Relaxed structures from a DFT study of interstitial Au in SiO2 (P3221)

They can include metastable forms and reference structures, such as a clean host or a free molecule. Learned potentials proposed many of the starting structures, and made any amorphous part.

A periodic cell (1 Au, 48 O and 24 Si atoms, net moment 1 μB), relaxed in HSE06:
73
Lattice="-4.9196 -8.521 0 -9.8392 0 0 0 0 -10.8317" pbc="T T T"
Si -8.478 -6.307 -10.768
O -11.91 -5.942 -10.188
O -4.731 -1.74 -10.169
O -7.028 -6.008 -10.136
O -9.774 -2.083 -10.145
O -7.206 -2.488 -9.801
O -2.393 -2.808 -9.688
O -9.499 -6.759 -9.609
O -4.453 -6.142 -9.386
Si -10.975 -6.499 -9.011
Si -8.604 -2.34 -9.04
Si -3.748 -2.256 -9.005
Si -5.992 -6.362 -8.946
O -11.559 -7.88 -8.418
O -6.327 -7.857 -8.399
O -8.964 -3.704 -8.286
O -4.392 -3.451 -8.174
O -8.54 -1.118 -7.987
O -3.402 -1.028 -8.033
O -10.881 -5.427 -7.804
O -6.198 -5.347 -7.711
Si -7.369 -8.474 -7.325
Si -7.594 -0.002 -7.291
Si -9.947 -4.296 -7.151
Si -5.228 -4.244 -7.059
O -8.272 -7.276 -6.757
O -13.447 -7.409 -6.6
O -10.884 -3.128 -6.56
O -6.227 -3.224 -6.334
O -6.663 -0.654 -6.149
O -1.646 -0.626 -6.102
O -9.042 -4.891 -5.96
O -4.194 -4.914 -6.015
Si -8.458 -6.313 -5.486
Si -3.646 -6.308 -5.419
Si -6.162 -1.955 -5.354
Si -1.154 -1.995 -5.419
O -4.638 -1.75 -4.879
O -12.006 -6.085 -4.818
O -7.084 -6.095 -4.685
O -9.561 -1.739 -4.736
O -9.527 -7.007 -4.512
O -2.191 -2.468 -4.281
O -4.621 -6.832 -4.243
O -7.087 -2.283 -4.084
Si -10.906 -6.65 -3.779
Si -3.67 -2.239 -3.689
Si -6.049 -6.577 -3.548
Si -8.575 -2.1 -3.514
O -11.374 -8.043 -3.128
O -4.184 -3.614 -3.038
O -6.541 -7.955 -2.852
O -9.028 -3.465 -2.809
O -10.631 -5.534 -2.662
O -3.649 -1.093 -2.552
O -5.966 -5.43 -2.421
O -8.561 -0.891 -2.438
Si -12.356 -8.372 -1.893
Si -9.92 -4.375 -1.835
Si -5.062 -4.232 -1.829
Si -2.647 -0.099 -1.798
O -12.936 -6.929 -1.455
O -11.072 -3.473 -1.155
O -6.024 -3.084 -1.227
O -8.392 -7.483 -1.037
O -8.983 -4.966 -0.668
O -4.109 -4.764 -0.655
O -1.84 -0.984 -0.693
O -6.611 -0.569 -0.702
Si -6.144 -1.974 -0.069
Au -4.765 -8.252 -0.003
Si -3.552 -6.151 -0.005
Si -1.374 -2.379 -0.004

A periodic cell (1 Au, 48 O and 24 Si atoms, charge -1), relaxed in HSE06:
73
Lattice="-4.9196 -8.521 0 -9.8392 0 0 0 0 -10.8317" pbc="T T T"
Si -8.443 -6.319 -10.736
O -11.924 -5.993 -10.187
O -4.769 -1.722 -10.173
O -7.012 -6 -10.092
O -9.844 -2.153 -10.115
O -7.251 -2.461 -9.843
O -2.47 -2.877 -9.71
O -9.491 -6.762 -9.598
O -4.402 -5.925 -9.3
Si -8.633 -2.332 -9.053
Si -10.983 -6.51 -9.022
Si -3.778 -2.238 -9.017
Si -5.905 -6.329 -8.944
O -11.524 -7.895 -8.384
O -6.23 -7.824 -8.361
O -8.936 -3.694 -8.26
O -4.475 -3.319 -8.087
O -3.326 -0.985 -8.124
O -8.554 -1.118 -7.99
O -10.873 -5.423 -7.819
O -6.229 -5.34 -7.685
Si -7.314 -8.453 -7.359
Si -7.593 -0.017 -7.294
Si -9.94 -4.302 -7.155
Si -5.257 -4.246 -7.04
O -8.25 -7.276 -6.801
O -13.424 -7.424 -6.578
O -10.88 -3.138 -6.556
O -6.27 -3.296 -6.234
O -6.679 -0.71 -6.161
O -1.653 -0.64 -6.111
O -9.051 -4.907 -5.957
O -4.174 -4.914 -6.039
Si -8.474 -6.344 -5.517
Si -3.644 -6.303 -5.418
Si -1.159 -2.002 -5.419
Si -6.182 -1.982 -5.325
O -4.648 -1.767 -4.885
O -12.02 -6.066 -4.789
O -7.128 -6.138 -4.672
O -9.571 -1.752 -4.727
O -9.573 -7.08 -4.617
O -4.649 -6.822 -4.266
O -2.202 -2.468 -4.283
O -7.098 -2.264 -4.041
Si -10.895 -6.678 -3.798
Si -3.681 -2.234 -3.686
Si -6.066 -6.584 -3.545
Si -8.585 -2.044 -3.481
O -11.354 -8.07 -3.156
O -4.186 -3.603 -3.021
O -6.534 -7.965 -2.845
O -10.471 -5.544 -2.748
O -9.027 -3.38 -2.72
O -3.656 -1.06 -2.58
O -5.998 -5.405 -2.457
O -8.582 -0.792 -2.476
Si -12.371 -8.282 -1.894
Si -9.887 -4.394 -1.823
Si -5.069 -4.245 -1.818
Si -2.627 -0.121 -1.785
O -12.771 -6.776 -1.542
O -6.033 -3.082 -1.235
O -11.093 -3.576 -1.133
O -8.347 -7.51 -0.992
O -8.946 -4.99 -0.664
O -4.147 -4.803 -0.657
O -1.867 -1.082 -0.725
O -6.609 -0.553 -0.747
Si -6.171 -1.951 -0.099
Au -14.591 -8.239 -0.002
Si -3.601 -6.237 -0.005
Si -1.419 -2.457 -0.005

A periodic cell (1 Au, 48 O and 24 Si atoms, charge +3), relaxed in HSE06:
73
Lattice="-4.9196 -8.521 0 -9.8392 0 0 0 0 -10.8317" pbc="T T T"
Si -8.594 -6.272 -10.811
Si -13.326 -6.07 -10.784
Si -6.06 -2.017 -10.813
Si -11.115 -2.225 -10.74
O -7.096 -6.096 -10.238
O -9.644 -1.771 -10.24
O -4.625 -1.8 -10.14
O -4.691 -6.915 -9.977
O -11.973 -5.903 -10.026
O -7.154 -2.44 -9.726
O -9.555 -6.797 -9.643
O -2.24 -2.577 -9.558
Si -6.115 -6.585 -9.066
Si -8.584 -2.248 -9.037
Si -10.949 -6.527 -8.892
Si -3.693 -2.255 -8.906
O -6.524 -8.006 -8.466
O -11.576 -7.903 -8.381
O -9.098 -3.636 -8.433
O -4.19 -3.62 -8.249
O -5.896 -5.49 -7.944
O -8.571 -1.092 -7.933
O -3.579 -1.08 -7.829
O -10.828 -5.45 -7.718
Si -7.487 -8.502 -7.238
Si -9.922 -4.233 -7.168
Si -7.598 -0.015 -7.227
Si -5.129 -4.306 -7.139
O -8.311 -7.233 -6.694
O -13.443 -7.392 -6.577
O -10.862 -3.087 -6.551
O -6.164 -3.247 -6.507
O -6.676 -0.69 -6.1
O -4.239 -4.929 -5.955
O -8.91 -4.773 -6.027
O -1.68 -0.585 -6.042
Si -8.433 -6.204 -5.466
Si -13.462 -6.302 -5.394
Si -6.15 -2.045 -5.423
Si -1.154 -1.967 -5.408
O -4.652 -1.818 -4.868
O -11.981 -6.034 -4.828
O -7.018 -6.081 -4.685
O -9.573 -1.667 -4.698
O -9.468 -6.756 -4.362
O -2.166 -2.481 -4.256
O -4.544 -6.842 -4.157
O -7.091 -2.397 -4.141
Si -10.91 -6.486 -3.734
Si -3.658 -2.303 -3.712
Si -5.993 -6.528 -3.56
Si -8.568 -2.177 -3.571
O -11.352 -7.9 -3.061
O -4.165 -3.655 -3.007
O -9.074 -3.494 -2.828
O -6.453 -7.944 -2.745
O -10.867 -5.42 -2.525
O -3.639 -1.149 -2.538
O -8.48 -0.959 -2.398
O -5.917 -5.485 -2.333
Si -12.183 -8.516 -1.89
Si -2.794 -0.023 -1.853
Si -10.011 -4.28 -1.797
Si -5.055 -4.226 -1.806
O -8.551 -7.404 -1.158
O -13.172 -7.277 -1.177
O -6.01 -3.123 -1.152
O -11.07 -3.249 -1.115
Au -5.026 -8.238 -0.897
O -6.47 -0.6 -0.671
O -9.101 -4.897 -0.62
O -4.051 -4.771 -0.632
O -1.781 -0.727 -0.636

A periodic cell (1 Au, 48 O and 24 Si atoms, charge +3), relaxed in DD-RSH-CAM:
73
Lattice="-4.9196 -8.521 0 -9.8392 0 0 0 0 -10.8317" pbc="T T T"
Si -3.516 -6.077 -10.751
Si -1.286 -2.208 -10.756
O -4.843 -6.941 -10.186
O -7.241 -6.093 -10.18
O -9.687 -1.841 -10.189
O -4.736 -1.796 -10.055
O -12.171 -5.923 -9.788
O -7.23 -2.491 -9.848
O -9.722 -6.764 -9.728
O -2.332 -2.458 -9.638
Si -6.165 -6.539 -9.125
Si -8.592 -2.287 -9.068
Si -3.72 -2.163 -8.891
Si -10.998 -6.512 -8.821
O -6.488 -7.908 -8.429
O -9.073 -3.643 -8.418
O -11.523 -7.889 -8.263
O -5.769 -5.386 -8.145
O -4.158 -3.457 -8.108
O -8.482 -1.122 -8.004
O -3.547 -0.952 -7.892
O -10.772 -5.433 -7.693
Si -7.442 -8.454 -7.243
Si -9.87 -4.23 -7.163
Si -7.558 -0.091 -7.209
Si -5.095 -4.306 -7.149
O -8.228 -7.223 -6.63
O -13.419 -7.544 -6.505
O -10.76 -3.091 -6.51
O -6.14 -3.369 -6.376
O -4.238 -5.075 -6.067
O -8.849 -4.773 -6.07
O -6.66 -0.832 -6.137
O -1.645 -0.625 -6.121
Si -8.412 -6.17 -5.457
Si -13.501 -6.395 -5.411
Si -6.179 -2.123 -5.362
Si -1.164 -1.965 -5.423
O -12.055 -6.093 -4.82
O -4.73 -1.883 -4.752
O -7.05 -5.986 -4.651
O -9.657 -1.625 -4.618
O -9.515 -6.679 -4.427
O -2.223 -2.474 -4.35
O -4.619 -6.858 -4.203
O -7.18 -2.304 -4.095
Si -10.928 -6.437 -3.778
Si -3.644 -2.306 -3.681
Si -6.033 -6.51 -3.57
Si -8.637 -2.097 -3.527
O -11.317 -7.827 -3.039
O -4.072 -3.656 -2.959
O -6.578 -7.85 -2.831
O -9.114 -3.342 -2.7
O -10.87 -5.319 -2.645
O -3.542 -1.178 -2.525
O -5.832 -5.476 -2.368
O -8.538 -0.803 -2.367
Si -12.109 -8.475 -1.891
Si -2.711 -0.034 -1.868
Si -10.039 -4.269 -1.8
Si -4.985 -4.249 -1.817
O -8.516 -7.548 -1.055
O -13.021 -7.286 -1.071
O -5.921 -3.168 -1.146
O -11.082 -3.326 -1.028
Au -4.804 -8.284 -0.902
O -6.449 -0.702 -0.761
O -1.589 -0.748 -0.767
O -9.132 -5.022 -0.741
O -4.016 -4.807 -0.643
Si -8.672 -6.342 -0.001
Si -6.072 -2.076 -0.005

A periodic cell (1 Au, 48 O and 24 Si atoms, charge +2, net moment 1 μB), relaxed in DD-RSH-CAM:
73
Lattice="-4.9196 -8.521 0 -9.8392 0 0 0 0 -10.8317" pbc="T T T"
Si -8.573 -6.307 -10.803
Si -13.319 -6.105 -10.779
Si -1.325 -2.231 -10.773
Si -6.09 -2.063 -10.822
O -7.107 -6.13 -10.199
O -9.741 -1.781 -10.19
O -11.987 -5.87 -10.01
O -4.726 -1.854 -10.05
O -4.654 -6.77 -9.88
O -7.258 -2.446 -9.823
O -9.583 -6.732 -9.655
O -2.317 -2.603 -9.633
Si -6.064 -6.533 -9.063
Si -8.63 -2.209 -9.07
Si -10.959 -6.46 -8.909
Si -3.7 -2.26 -8.906
O -6.473 -7.923 -8.416
O -9.105 -3.547 -8.378
O -11.557 -7.812 -8.34
O -4.153 -3.578 -8.165
O -5.918 -5.416 -7.964
O -8.512 -1.03 -8.019
O -3.49 -1.056 -7.901
O -10.802 -5.388 -7.756
Si -7.428 -8.505 -7.255
Si -7.564 -0.002 -7.252
Si -9.895 -4.221 -7.162
Si -5.113 -4.315 -7.133
O -8.276 -7.311 -6.635
O -13.396 -7.45 -6.517
O -6.125 -3.276 -6.486
O -10.804 -3.136 -6.446
O -6.655 -0.75 -6.187
O -8.873 -4.837 -6.104
O -1.63 -0.651 -6.108
O -4.249 -5.008 -5.993
Si -8.45 -6.235 -5.479
Si -3.668 -6.351 -5.371
Si -6.165 -2.066 -5.449
Si -1.156 -1.979 -5.376
O -4.707 -1.838 -4.848
O -12.076 -6.071 -4.734
O -7.09 -6.073 -4.66
O -9.63 -1.674 -4.609
O -9.553 -6.726 -4.444
O -2.233 -2.43 -4.288
O -4.653 -6.868 -4.205
O -7.149 -2.398 -4.233
Si -10.929 -6.461 -3.718
Si -3.696 -2.261 -3.706
Si -6.065 -6.54 -3.558
Si -8.55 -2.135 -3.549
O -11.306 -7.824 -2.968
O -4.164 -3.595 -2.978
O -6.58 -7.887 -2.776
O -9.023 -3.424 -2.763
O -10.788 -5.344 -2.595
O -3.674 -1.095 -2.587
O -8.368 -0.933 -2.451
O -5.889 -5.457 -2.399
Si -12.161 -8.483 -1.848
Si -9.942 -4.274 -1.794
Si -5.018 -4.254 -1.816
Si -2.796 -0.044 -1.846
O -8.535 -7.476 -1.076
O -13.095 -7.322 -1.076
O -10.995 -3.31 -1.067
O -5.955 -3.188 -1.107
Au -5.035 -8.287 -0.891
O -9.039 -4.967 -0.682
O -4.01 -4.845 -0.709
O -1.836 -0.835 -0.721
O -6.433 -0.674 -0.711

A periodic cell (1 Au, 48 O and 24 Si atoms, charge +1), relaxed in DD-RSH-CAM:
73
Lattice="-4.9196 -8.521 0 -9.8392 0 0 0 0 -10.8317" pbc="T T T"
O -7.229 -5.872 -10.143
O -9.642 -2.098 -10.056
O -4.728 -1.762 -10.131
O -12.054 -5.864 -10.037
Au -14.393 -8.513 -9.912
O -4.729 -6.405 -9.801
O -7.128 -2.652 -9.837
O -9.648 -6.743 -9.743
O -2.306 -2.627 -9.732
Si -11.022 -6.496 -8.986
Si -6.172 -6.228 -9.035
Si -8.454 -2.508 -8.993
Si -3.664 -2.184 -9.023
O -11.601 -7.873 -8.421
O -6.519 -7.627 -8.358
O -8.902 -3.843 -8.29
O -4.15 -3.433 -8.184
O -3.402 -0.948 -8.064
O -6.047 -5.133 -7.922
O -8.314 -1.321 -7.924
O -10.827 -5.476 -7.78
Si -7.402 -8.438 -7.287
Si -7.504 -0.09 -7.265
Si -9.882 -4.37 -7.132
Si -5.043 -4.193 -7.116
O -13.43 -7.568 -6.599
O -10.735 -3.158 -6.567
O -8.321 -7.407 -6.517
O -5.943 -3.184 -6.298
O -1.511 -0.667 -6.28
O -4.114 -5.06 -6.165
O -6.536 -0.665 -6.153
O -9.003 -4.978 -5.961
Si -13.471 -6.415 -5.485
Si -10.911 -1.985 -5.5
Si -8.485 -6.349 -5.342
Si -6.059 -1.934 -5.322
O -12.014 -6.227 -4.876
O -9.545 -1.695 -4.737
O -4.629 -1.605 -4.719
O -7.099 -6.107 -4.609
O -2.176 -2.402 -4.434
O -9.553 -6.895 -4.301
O -4.627 -6.81 -4.307
O -7.093 -2.281 -4.165
Si -10.988 -6.566 -3.709
Si -3.555 -2.161 -3.689
Si -8.552 -2.095 -3.558
Si -5.993 -6.52 -3.543
O -4.071 -3.535 -3.076
O -11.467 -7.834 -2.876
O -9.032 -3.453 -2.884
O -6.428 -7.838 -2.761
O -10.881 -5.311 -2.739
O -5.819 -5.344 -2.479
O -3.383 -1.111 -2.508
O -8.515 -0.944 -2.441
Si -9.966 -4.309 -1.928
Si -4.961 -4.138 -1.909
Si -12.435 -8.419 -1.77
Si -2.472 -0.067 -1.747
O -5.902 -3.025 -1.266
O -13.253 -7.197 -1.107
O -10.954 -3.356 -1.119
O -8.317 -7.559 -0.975
O -9.076 -5.078 -0.864
O -3.992 -4.671 -0.746
O -1.582 -0.864 -0.671
O -6.69 -0.636 -0.615
Si -6.101 -2.011 -0.056
Si -8.585 -6.322 -0.02
Si -3.545 -6.006 -0.042
Si -11.08 -2.267 0

A periodic cell (1 Au, 48 O and 24 Si atoms, net moment 1 μB), relaxed in DD-RSH-CAM:
73
Lattice="-4.9196 -8.521 0 -9.8392 0 0 0 0 -10.8317" pbc="T T T"
Si -8.49 -6.34 -10.774
O -7.086 -6.018 -10.097
O -11.964 -5.937 -10.12
O -9.853 -2.097 -10.077
O -4.815 -1.764 -10.093
O -7.293 -2.478 -9.873
O -2.473 -2.797 -9.754
O -9.551 -6.742 -9.659
O -4.519 -6.13 -9.475
Si -10.979 -6.469 -9
Si -6.014 -6.328 -8.957
Si -8.632 -2.312 -9.048
Si -3.762 -2.236 -8.999
O -11.54 -7.817 -8.356
O -6.313 -7.793 -8.369
O -8.941 -3.634 -8.238
O -4.351 -3.394 -8.103
O -8.504 -1.067 -8.056
O -3.34 -0.992 -8.106
O -10.817 -5.382 -7.842
O -6.158 -5.286 -7.762
Si -7.329 -8.478 -7.342
Si -7.575 -0.005 -7.298
Si -9.896 -4.293 -7.146
Si -5.19 -4.241 -7.055
O -8.228 -7.335 -6.708
O -13.411 -7.459 -6.555
O -10.82 -3.177 -6.491
O -6.162 -3.271 -6.266
O -6.675 -0.737 -6.207
O -1.609 -0.691 -6.18
O -4.181 -4.983 -6.068
O -8.981 -4.941 -6.022
Si -8.465 -6.347 -5.489
Si -3.665 -6.342 -5.419
Si -6.187 -1.98 -5.35
Si -1.166 -2.015 -5.419
O -12.071 -6.109 -4.767
O -4.712 -1.723 -4.818
O -9.637 -1.738 -4.657
O -9.599 -6.974 -4.578
O -7.148 -6.146 -4.628
O -4.682 -6.825 -4.287
O -2.265 -2.437 -4.349
O -7.161 -2.274 -4.132
Si -10.921 -6.616 -3.784
Si -3.693 -2.193 -3.693
Si -6.062 -6.562 -3.541
Si -8.6 -2.067 -3.497
O -11.342 -7.978 -3.079
O -4.177 -3.536 -2.998
O -6.515 -7.898 -2.783
O -10.603 -5.469 -2.734
O -9.029 -3.392 -2.735
O -3.6 -1.038 -2.601
O -5.921 -5.381 -2.483
O -8.514 -0.846 -2.469
Si -12.315 -8.374 -1.882
Si -9.896 -4.377 -1.84
Si -5.035 -4.222 -1.839
Si -2.609 -0.11 -1.79
O -12.89 -6.98 -1.365
O -5.983 -3.122 -1.177
O -11.024 -3.538 -1.087
O -8.34 -7.554 -0.964
O -1.813 -1.061 -0.762
O -8.962 -5.052 -0.744
O -4.08 -4.809 -0.723
O -6.591 -0.626 -0.742
Si -6.166 -2.001 -0.064
Au -4.79 -8.292 -0.005
Si -3.55 -6.148 -0.004
Si -1.394 -2.413 -0.004

A periodic cell (1 Au, 48 O and 24 Si atoms, charge -1), relaxed in DD-RSH-CAM:
73
Lattice="-4.9196 -8.521 0 -9.8392 0 0 0 0 -10.8317" pbc="T T T"
Si -8.465 -6.355 -10.745
O -12.005 -6.008 -10.106
O -4.859 -1.751 -10.082
O -7.088 -6.006 -10.044
O -9.918 -2.136 -10.044
O -7.339 -2.453 -9.918
O -2.543 -2.85 -9.787
O -9.559 -6.746 -9.66
O -4.491 -5.899 -9.375
Si -8.658 -2.294 -9.063
Si -10.999 -6.486 -9.011
Si -3.787 -2.222 -9.009
Si -5.953 -6.276 -8.941
O -11.494 -7.836 -8.307
O -6.23 -7.744 -8.32
O -8.927 -3.617 -8.231
O -3.268 -0.959 -8.191
O -8.51 -1.069 -8.051
O -4.404 -3.284 -8.021
O -10.812 -5.378 -7.865
O -6.214 -5.257 -7.724
Si -7.283 -8.463 -7.374
Si -7.567 -0.024 -7.291
Si -9.891 -4.296 -7.163
Si -5.21 -4.239 -7.038
O -8.219 -7.347 -6.746
O -13.388 -7.482 -6.528
O -10.818 -3.191 -6.484
O -6.174 -3.329 -6.168
O -6.689 -0.79 -6.205
O -1.615 -0.71 -6.193
O -4.16 -4.994 -6.099
O -8.975 -4.948 -6.043
Si -8.481 -6.369 -5.529
Si -3.667 -6.344 -5.419
Si -1.171 -2.026 -5.419
Si -6.199 -2.002 -5.311
O -4.721 -1.722 -4.798
O -9.647 -7.012 -4.68
O -12.094 -6.096 -4.732
O -7.191 -6.185 -4.629
O -9.649 -1.752 -4.645
O -2.278 -2.441 -4.354
O -4.715 -6.818 -4.316
O -7.175 -2.273 -4.095
Si -10.912 -6.633 -3.801
Si -3.699 -2.189 -3.677
Si -6.084 -6.564 -3.549
Si -8.609 -2.02 -3.465
O -11.289 -8.014 -3.118
O -4.176 -3.527 -2.975
O -6.514 -7.903 -2.786
O -10.481 -5.462 -2.816
O -9.036 -3.315 -2.651
O -3.594 -1.015 -2.609
O -5.961 -5.35 -2.534
O -8.513 -0.751 -2.517
Si -12.3 -8.296 -1.898
Si -9.87 -4.393 -1.83
Si -5.039 -4.247 -1.829
Si -2.581 -0.123 -1.775
O -12.702 -6.841 -1.465
O -5.984 -3.132 -1.174
O -11.034 -3.627 -1.054
O -8.296 -7.582 -0.917
O -8.928 -5.085 -0.755
O -1.815 -1.138 -0.797
O -6.577 -0.622 -0.795
O -4.12 -4.882 -0.737
Si -6.191 -1.988 -0.091
Au -4.774 -8.269 -0.004
Si -3.62 -6.271 -0.005
Si -1.427 -2.472 -0.004

A periodic cell (48 O and 24 Si atoms), relaxed in DD-RSH-CAM:
72
Lattice="-4.9196 -8.521 0 -9.8392 0 0 0 0 -10.8317" pbc="T T T"
Si -8.538 -6.28 -10.82
Si -3.624 -6.267 -10.822
Si -10.991 -2.013 -10.82
Si -6.086 -2.021 -10.819
O -12.063 -6.009 -10.11
O -7.14 -6.037 -10.105
O -9.588 -1.754 -10.118
O -4.675 -1.77 -10.131
O -9.606 -6.73 -9.728
O -4.678 -6.743 -9.725
O -7.132 -2.476 -9.708
O -2.211 -2.46 -9.718
Si -11.003 -6.474 -9.015
Si -6.074 -6.482 -9.01
Si -8.539 -2.216 -9.013
Si -3.619 -2.212 -9.022
O -11.488 -7.819 -8.322
O -6.544 -7.822 -8.296
O -9.029 -3.558 -8.317
O -4.09 -3.556 -8.315
O -10.861 -5.341 -7.905
O -5.931 -5.335 -7.917
O -8.401 -1.08 -7.907
O -3.489 -1.063 -7.926
Si -12.395 -8.512 -7.211
Si -7.481 -8.509 -7.207
Si -5.007 -4.25 -7.213
Si -9.942 -4.247 -7.209
O -13.317 -7.431 -6.499
O -8.398 -7.416 -6.506
O -10.869 -3.165 -6.504
O -5.929 -3.165 -6.506
O -9.016 -4.931 -6.108
O -4.083 -4.943 -6.116
O -6.543 -0.677 -6.118
O -1.657 -0.688 -6.1
Si -13.451 -6.284 -5.403
Si -8.533 -6.273 -5.405
Si -11.001 -2.026 -5.399
Si -6.07 -2.019 -5.41
O -12.051 -6.034 -4.694
O -7.131 -6.011 -4.702
O -9.594 -1.766 -4.706
O -4.667 -1.766 -4.704
O -9.585 -6.726 -4.3
O -4.676 -6.728 -4.306
O -7.131 -2.463 -4.31
O -2.209 -2.481 -4.289
Si -10.986 -6.475 -3.594
Si -6.077 -6.473 -3.601
Si -8.532 -2.204 -3.604
Si -3.616 -2.215 -3.596
O -11.446 -7.82 -2.881
O -6.559 -7.816 -2.901
O -4.105 -3.551 -2.887
O -9.003 -3.543 -2.887
O -10.85 -5.325 -2.501
O -5.939 -5.338 -2.494
O -3.482 -1.069 -2.5
O -8.397 -1.048 -2.517
Si -12.393 -8.494 -1.796
Si -7.477 -8.505 -1.797
Si -9.926 -4.241 -1.794
Si -5.028 -4.242 -1.79
O -13.312 -7.397 -1.102
O -8.4 -7.42 -1.091
O -10.851 -3.157 -1.088
O -5.962 -3.157 -1.097
O -9.007 -4.934 -0.694
O -4.113 -4.918 -0.676
O -6.581 -0.678 -0.681
O -1.637 -0.675 -0.697

A periodic cell (1 Au, 48 O and 24 Si atoms, charge +3), relaxed in HSE06:
73
Lattice="-4.9196 -8.521 0 -9.8392 0 0 0 0 -10.8317" pbc="T T T"
Si -8.653 -6.316 -10.827
Si -3.485 -6.035 -10.766
Si -6.05 -2.065 -10.83
Si -11.106 -2.21 -10.746
O -7.181 -6.065 -10.224
O -9.617 -1.863 -10.246
O -4.776 -6.931 -10.124
O -4.649 -1.8 -10.12
O -12.088 -5.865 -9.844
O -7.149 -2.523 -9.766
O -9.646 -6.788 -9.666
O -2.248 -2.475 -9.551
Si -6.156 -6.558 -9.113
Si -8.572 -2.328 -9.059
Si -3.696 -2.187 -8.884
Si -10.982 -6.532 -8.819
O -6.513 -7.968 -8.47
O -9.088 -3.712 -8.445
O -11.567 -7.935 -8.335
O -4.158 -3.523 -8.154
O -5.818 -5.436 -8.056
O -8.534 -1.174 -7.95
O -3.61 -0.98 -7.838
O -10.809 -5.483 -7.627
Si -7.487 -8.44 -7.241
Si -9.915 -4.227 -7.152
Si -7.604 -0.08 -7.217
Si -5.113 -4.299 -7.128
O -8.269 -7.148 -6.694
O -13.482 -7.481 -6.573
O -10.836 -3.042 -6.579
O -6.177 -3.308 -6.422
O -6.682 -0.741 -6.084
O -1.692 -0.554 -6.056
O -4.237 -4.997 -5.986
O -8.896 -4.698 -5.99
Si -8.394 -6.129 -5.455
Si -13.481 -6.368 -5.409
Si -6.164 -2.075 -5.369
Si -1.166 -1.936 -5.429
O -11.983 -6.108 -4.879
O -4.673 -1.841 -4.81
O -6.975 -5.959 -4.709
O -9.596 -1.613 -4.693
O -9.432 -6.704 -4.363
O -2.168 -2.488 -4.292
O -4.555 -6.875 -4.158
O -7.126 -2.33 -4.063
Si -10.898 -6.485 -3.777
Si -3.639 -2.33 -3.687
Si -6.015 -6.539 -3.577
Si -8.624 -2.122 -3.549
O -11.298 -7.916 -3.09
O -4.123 -3.718 -3.031
O -6.6 -7.921 -2.899
O -9.145 -3.401 -2.769
O -10.92 -5.391 -2.592
O -3.595 -1.23 -2.473
O -8.547 -0.84 -2.361
O -5.878 -5.533 -2.314
Si -12.117 -8.487 -1.895
Si -2.745 -0.044 -1.873
Si -10.077 -4.282 -1.803
Si -5.028 -4.255 -1.827
O -5.978 -3.135 -1.196
O -8.555 -7.504 -1.103
O -13.032 -7.233 -1.136
O -11.141 -3.305 -1.066
Au -4.831 -8.251 -0.924
O -9.148 -4.965 -0.69
O -6.463 -0.651 -0.694
O -1.622 -0.72 -0.72
O -4.029 -4.738 -0.619

A periodic cell (1 Au, 48 O and 24 Si atoms, charge +2, atomic moments summing to 0.9 μB), relaxed in r2SCAN:
73
Lattice="-4.9196 -8.521 0 -9.8392 0 0 0 0 -10.8317" pbc="T T T"
Si -8.558 -6.255 -10.821
O -11.962 -5.906 -10.164
O -7.133 -5.839 -10.162
O -9.556 -2.06 -10.163
O -4.623 -1.746 -10.2
Au -9.492 -0.018 -9.92
O -4.649 -6.495 -9.687
O -7.027 -2.634 -9.678
O -2.21 -2.638 -9.665
O -9.542 -6.753 -9.64
Si -10.993 -6.502 -8.993
Si -6.181 -6.291 -8.971
Si -8.438 -2.509 -8.962
Si -3.647 -2.253 -9.015
O -11.612 -7.894 -8.445
O -6.554 -7.776 -8.434
O -8.95 -3.826 -8.259
O -4.203 -3.589 -8.323
O -8.485 -1.188 -7.977
O -3.471 -1.081 -7.93
O -10.942 -5.438 -7.785
O -6.078 -5.279 -7.762
Si -7.485 -8.463 -7.251
Si -12.496 -8.52 -7.242
Si -10 -4.325 -7.1
Si -5.075 -4.188 -7.106
O -13.509 -7.41 -6.662
O -8.422 -7.32 -6.625
O -10.873 -3.074 -6.6
O -6.002 -3.067 -6.44
O -6.669 -0.595 -6.071
O -1.589 -0.558 -6.133
O -4.112 -4.892 -6.031
O -9.135 -4.919 -5.884
Si -13.467 -6.316 -5.447
Si -8.527 -6.318 -5.355
Si -10.956 -1.941 -5.443
Si -6.081 -1.903 -5.324
O -11.959 -6.197 -4.891
O -9.506 -1.703 -4.778
O -7.07 -6.082 -4.716
O -4.614 -1.574 -4.747
O -2.155 -2.417 -4.306
O -9.512 -6.943 -4.234
O -4.583 -6.792 -4.236
O -7.058 -2.364 -4.127
Si -10.994 -6.641 -3.677
Si -6.034 -6.556 -3.575
Si -8.563 -2.21 -3.568
Si -3.604 -2.193 -3.645
O -4.186 -3.601 -3.109
O -9.085 -3.624 -2.995
O -11.572 -7.959 -2.939
O -6.508 -7.94 -2.887
O -10.948 -5.475 -2.559
O -5.959 -5.423 -2.419
O -3.485 -1.192 -2.375
O -8.589 -1.122 -2.347
Si -10.021 -4.345 -1.908
Si -5.075 -4.185 -1.903
Si -7.583 -0.005 -1.77
Si -2.542 -0.049 -1.759
O -11.029 -3.273 -1.228
O -6.011 -3.054 -1.238
O -13.411 -7.322 -1.066
O -8.356 -7.447 -1.047
O -9.117 -4.937 -0.711
O -4.056 -4.697 -0.726
O -1.585 -0.748 -0.601
O -6.72 -0.622 -0.544
Si -3.533 -6.028 -0.054
Si -11.095 -2.237 -0.038
Si -6.072 -2.01 -0.015
